Relaxed structures: ScHfPt4Al2

In ScHfPt4Al2, one Hf atom in 4 was replaced by Ti, Zr or Nb. All runs used one cell of 32 atoms, in which the atoms and the lattice relaxed.

ScHfPt4Al2 (P-6m2), relaxed in r2SCAN (VASP):
{"group": "P-6m2", "cell": {"a": 4.24, "c": 8.703}, "sites": [["Al", "2h", "1/3", "2/3", 0.2449], ["Hf", "1f", "2/3", "1/3", 0.5], ["Pt", "2g", 0, 0, 0.3408], ["Pt", "2i", "2/3", "1/3", 0.1638], ["Sc", "1a", 0, 0, 0]]}

ScHfPt4Al2 (P-6m2), relaxed in PBEsol (VASP):
{"group": "P-6m2", "cell": {"a": 4.233, "c": 8.605}, "sites": [["Al", "2i", "2/3", "1/3", 0.2444], ["Hf", "1d", "1/3", "2/3", 0.5], ["Pt", "2g", 0, 0, 0.3401], ["Pt", "2h", "1/3", "2/3", 0.1636], ["Sc", "1a", 0, 0, 0]]}

ScHfPt4Al2 (P-6m2), relaxed in SOGGA (VASP):
{"group": "P-6m2", "cell": {"a": 4.227, "c": 8.56}, "sites": [["Al", "2i", "2/3", "1/3", 0.2445], ["Hf", "1d", "1/3", "2/3", 0.5], ["Pt", "2g", 0, 0, 0.3397], ["Pt", "2h", "1/3", "2/3", 0.1637], ["Sc", "1a", 0, 0, 0]]}

Ti substituting for Hf in ScHfPt4Al2 (P-6m2), 1 in 4, relaxed in r2SCAN (VASP):
{"group": "P-6m2", "cell": {"a": 8.464, "c": 8.677}, "sites": [["Al", "2i", "2/3", "1/3", 0.2466], ["Al", "6n", 0.1665, 0.333, 0.2466], ["Hf", "3k", 0.5005, 0.0009, 0.5], ["Pt", "2g", 0, 0, 0.1656], ["Pt", "2h", "1/3", "2/3", 0.3408], ["Pt", "6n", 0.3305, 0.1653, 0.3421], ["Pt", "6n", 0.5002, 0.0003, 0.164], ["Sc", "1c", "1/3", "2/3", 0], ["Sc", "3j", 0.332, 0.166, 0], ["Ti", "1b", 0, 0, 0.5]]}

Ti substituting for Hf in ScHfPt4Al2 (P-6m2), 1 in 4, relaxed in PBEsol (VASP):
{"group": "P-6m2", "cell": {"a": 8.45, "c": 8.577}, "sites": [["Al", "2i", "2/3", "1/3", 0.2464], ["Al", "6n", 0.1665, 0.3331, 0.2462], ["Hf", "3k", 0.5005, 0.0011, 0.5], ["Pt", "2g", 0, 0, 0.1655], ["Pt", "2h", "1/3", "2/3", 0.3401], ["Pt", "6n", 0.3303, 0.1652, 0.3413], ["Pt", "6n", 0.5002, 0.0004, 0.1638], ["Sc", "1c", "1/3", "2/3", 0], ["Sc", "3j", 0.3319, 0.1659, 0], ["Ti", "1b", 0, 0, 0.5]]}

Ti substituting for Hf in ScHfPt4Al2 (P-6m2), 1 in 4, relaxed in SOGGA (VASP):
{"group": "P-6m2", "cell": {"a": 8.438, "c": 8.531}, "sites": [["Al", "2i", "2/3", "1/3", 0.2465], ["Al", "6n", 0.1666, 0.3331, 0.2463], ["Hf", "3k", 0.5005, 0.001, 0.5], ["Pt", "2g", 0, 0, 0.1656], ["Pt", "2h", "1/3", "2/3", 0.3398], ["Pt", "6n", 0.3302, 0.1651, 0.341], ["Pt", "6n", 0.5002, 0.0004, 0.1639], ["Sc", "1c", "1/3", "2/3", 0], ["Sc", "3j", 0.3318, 0.1659, 0], ["Ti", "1b", 0, 0, 0.5]]}

Zr substituting for Hf in ScHfPt4Al2 (P-6m2), 1 in 4, relaxed in r2SCAN (VASP):
{"group": "P-6m2", "cell": {"a": 8.484, "c": 8.714}, "sites": [["Al", "2i", "2/3", "1/3", 0.2445], ["Al", "6n", 0.1666, 0.3332, 0.2449], ["Hf", "3k", 0.0001, 0.5, 0.5], ["Pt", "2g", 0, 0, 0.1635], ["Pt", "2h", "1/3", "2/3", 0.3409], ["Pt", "6n", 0.0003, 0.5002, 0.1635], ["Pt", "6n", 0.3351, 0.1675, 0.3402], ["Sc", "1c", "1/3", "2/3", 0], ["Sc", "3j", 0.3335, 0.1668, 0], ["Zr", "1b", 0, 0, 0.5]]}

Zr substituting for Hf in ScHfPt4Al2 (P-6m2), 1 in 4, relaxed in PBEsol (VASP):
{"group": "P-6m2", "cell": {"a": 8.47, "c": 8.613}, "sites": [["Al", "2i", "2/3", "1/3", 0.2439], ["Al", "6n", 0.1666, 0.3331, 0.2446], ["Hf", "3k", 0.0001, 0.5, 0.5], ["Pt", "2g", 0, 0, 0.1633], ["Pt", "2h", "1/3", "2/3", 0.3401], ["Pt", "6n", 0.0003, 0.5001, 0.1634], ["Pt", "6n", 0.3349, 0.1674, 0.3396], ["Sc", "1c", "1/3", "2/3", 0], ["Sc", "3j", 0.3336, 0.1668, 0], ["Zr", "1b", 0, 0, 0.5]]}

Zr substituting for Hf in ScHfPt4Al2 (P-6m2), 1 in 4, relaxed in SOGGA (VASP):
{"group": "P-6m2", "cell": {"a": 8.458, "c": 8.568}, "sites": [["Al", "2i", "2/3", "1/3", 0.2439], ["Al", "6n", 0.1666, 0.3332, 0.2447], ["Hf", "3k", 0, 0.5, 0.5], ["Pt", "2g", 0, 0, 0.1634], ["Pt", "2h", "1/3", "2/3", 0.3398], ["Pt", "6n", 0.0003, 0.5001, 0.1635], ["Pt", "6n", 0.3348, 0.1674, 0.3393], ["Sc", "1c", "1/3", "2/3", 0], ["Sc", "3j", 0.3335, 0.1668, 0], ["Zr", "1b", 0, 0, 0.5]]}

Nb substituting for Hf in ScHfPt4Al2 (P-6m2), 1 in 4, relaxed in r2SCAN (VASP):
{"group": "P-6m2", "cell": {"a": 8.477, "c": 8.668}, "sites": [["Al", "2i", "2/3", "1/3", 0.2467], ["Al", "6n", 0.1668, 0.3337, 0.2447], ["Hf", "3k", 0.5005, 0.0009, 0.5], ["Nb", "1b", 0, 0, 0.5], ["Pt", "2g", 0, 0, 0.1654], ["Pt", "2h", "1/3", "2/3", 0.3409], ["Pt", "6n", 0.3294, 0.1647, 0.3417], ["Pt", "6n", 0.5004, 0.0008, 0.1647], ["Sc", "1c", "1/3", "2/3", 0], ["Sc", "3j", 0.3325, 0.1663, 0]]}

Nb substituting for Hf in ScHfPt4Al2 (P-6m2), 1 in 4, relaxed in PBEsol (VASP):
{"group": "P-6m2", "cell": {"a": 8.462, "c": 8.569}, "sites": [["Al", "2i", "2/3", "1/3", 0.2464], ["Al", "6n", 0.1669, 0.3337, 0.244], ["Hf", "3k", 0.5005, 0.0009, 0.5], ["Nb", "1b", 0, 0, 0.5], ["Pt", "2g", 0, 0, 0.1653], ["Pt", "2h", "1/3", "2/3", 0.3402], ["Pt", "6n", 0.3292, 0.1646, 0.3411], ["Pt", "6n", 0.5004, 0.0009, 0.1646], ["Sc", "1c", "1/3", "2/3", 0], ["Sc", "3j", 0.3326, 0.1663, 0]]}

Nb substituting for Hf in ScHfPt4Al2 (P-6m2), 1 in 4, relaxed in SOGGA (VASP):
{"group": "P-6m2", "cell": {"a": 8.45, "c": 8.526}, "sites": [["Al", "2i", "2/3", "1/3", 0.2467], ["Al", "6n", 0.1669, 0.3337, 0.244], ["Hf", "3k", 0.5004, 0.0008, 0.5], ["Nb", "1b", 0, 0, 0.5], ["Pt", "2g", 0, 0, 0.1654], ["Pt", "2h", "1/3", "2/3", 0.3399], ["Pt", "6n", 0.3291, 0.1645, 0.3408], ["Pt", "6n", 0.5005, 0.0009, 0.1646], ["Sc", "1c", "1/3", "2/3", 0], ["Sc", "3j", 0.3326, 0.1663, 0]]}
